Relaxed structures: MgIrAl2

In MgIrAl2, one Mg atom in 8 was replaced by Ni, Cu or Ag. All runs used one cell of 32 atoms, in which the atoms and the lattice relaxed.

MgIrAl2 (Fm-3m), relaxed in PBE (GPAW):
{"group": "Fm-3m", "cell": {"a": 6.213}, "sites": [["Al", "8c", 0.25, 0.25, 0.25], ["Ir", "4a", 0, 0, 0], ["Mg", "4b", 0, 0, 0.5]]}

MgIrAl2 (Fm-3m), relaxed in LDA (VASP):
{"group": "Fm-3m", "cell": {"a": 6.124}, "sites": [["Al", "8c", 0.25, 0.25, 0.25], ["Ir", "4a", 0, 0, 0], ["Mg", "4b", 0, 0, 0.5]]}

Ni substituting for Mg in MgIrAl2 (Fm-3m), 1 in 8, relaxed in PBE (GPAW):
{"group": "Fm-3m", "cell": {"a": 12.375}, "sites": [["Al", "32f", 0.1188, 0.1188, 0.3812], ["Al", "32f", 0.126, 0.126, 0.126], ["Ir", "8c", 0.25, 0.25, 0.25], ["Ir", "24e", 0, 0, 0.2465], ["Mg", "4a", 0, 0, 0], ["Mg", "24d", 0, 0.25, 0.25], ["Ni", "4b", 0, 0, 0.5]]}

Ni substituting for Mg in MgIrAl2 (Fm-3m), 1 in 8, relaxed in LDA (VASP):
{"group": "Fm-3m", "cell": {"a": 12.195}, "sites": [["Al", "32f", 0.1187, 0.1187, 0.3813], ["Al", "32f", 0.126, 0.126, 0.126], ["Ir", "8c", 0.25, 0.25, 0.25], ["Ir", "24e", 0, 0, 0.2466], ["Mg", "4a", 0, 0, 0], ["Mg", "24d", 0, 0.25, 0.25], ["Ni", "4b", 0, 0, 0.5]]}

Cu substituting for Mg in MgIrAl2 (Fm-3m), 1 in 8, relaxed in PBE (GPAW):
{"group": "Fm-3m", "cell": {"a": 12.389}, "sites": [["Al", "32f", 0.1204, 0.1204, 0.3796], ["Al", "32f", 0.1256, 0.1256, 0.1256], ["Cu", "4b", 0, 0, 0.5], ["Ir", "8c", 0.25, 0.25, 0.25], ["Ir", "24e", 0, 0, 0.2469], ["Mg", "4a", 0, 0, 0], ["Mg", "24d", 0, 0.25, 0.25]]}

Cu substituting for Mg in MgIrAl2 (Fm-3m), 1 in 8, relaxed in LDA (VASP):
{"group": "Fm-3m", "cell": {"a": 12.207}, "sites": [["Al", "32f", 0.1202, 0.1202, 0.3798], ["Al", "32f", 0.1257, 0.1257, 0.1257], ["Cu", "4b", 0, 0, 0.5], ["Ir", "8c", 0.25, 0.25, 0.25], ["Ir", "24e", 0, 0, 0.247], ["Mg", "4a", 0, 0, 0], ["Mg", "24d", 0, 0.25, 0.25]]}

Ag substituting for Mg in MgIrAl2 (Fm-3m), 1 in 8, relaxed in PBE (GPAW):
{"group": "Fm-3m", "cell": {"a": 12.431}, "sites": [["Ag", "4b", 0, 0, 0.5], ["Al", "32f", 0.1237, 0.1237, 0.3763], ["Al", "32f", 0.1255, 0.1255, 0.1255], ["Ir", "8c", 0.25, 0.25, 0.25], ["Ir", "24e", 0, 0, 0.2459], ["Mg", "4a", 0, 0, 0], ["Mg", "24d", 0, 0.25, 0.25]]}

Ag substituting for Mg in MgIrAl2 (Fm-3m), 1 in 8, relaxed in LDA (VASP):
{"group": "Fm-3m", "cell": {"a": 12.248}, "sites": [["Ag", "4b", 0, 0, 0.5], ["Al", "32f", 0.1234, 0.1234, 0.3766], ["Al", "32f", 0.1255, 0.1255, 0.1255], ["Ir", "8c", 0.25, 0.25, 0.25], ["Ir", "24e", 0, 0, 0.2461], ["Mg", "4a", 0, 0, 0], ["Mg", "24d", 0, 0.25, 0.25]]}
